Ag3Au3Sn2 (R-3m)

This crystal was derived from Ni3Cu3Sn2 (R-3m; itself made from Cu3Sn by substitution) by replacing Ni by Ag, then replacing Cu by Au.

Method
PBE: plane-wave DFT, gave the structure
PET-OMat-S: machine-learned potential, relaxed for itself

Computing times, on virtual CPUs of a shared Intel Xeon (Granite Rapids) server
Method | k-points | One run
PBE | 9×9×9 | 2.2 min on 2 CPUs
r2SCAN | 9×9×9 | 2.6 min on 1 CPU
PET-OMat-S | n/a | under 1 s on 1 CPU
One run is the wall time to compute the 8-atom cell from scratch, at fixed geometry with those k-points, plus any analysis of its bands, orbitals and charges, which differs between methods.

A machine-learned potential finds that this structure, once disturbed, distorts and gains at least 26 meV per atom. The density of states is a broadened average over interpolated bands, and can be 20% or more from the value at the Fermi level itself.

Structure
The crystal is trigonal (R-3m). Its primitive cell in POSCAR format:
Ag3Au3Sn2
1.0
2.4166 4.1856 0
-2.4166 4.1856 0
0 -2.7904 7.8455
Ag Au Sn
3 3 2
Direct
0 0 0
0.8703 0.8703 0.6109
0.1297 0.1297 0.3891
0.38 0.38 0.1399
0.62 0.62 0.8601
0.5 0.5 0.5
0.2558 0.2558 0.7674
0.7442 0.7442 0.2326

Properties
Method | Formation energy (eV/atom) | Volume per atom (Å³) | Density of states at E_F (states/eV per atom)
PBE | −0.041 | 19.84 | 0.26
PET-OMat-S | −0.049 | 19.89 | n/a

It has no band gap in PBE.

Stability
At 0 K, PET-OMat-S finds almost no stiffness against one strain.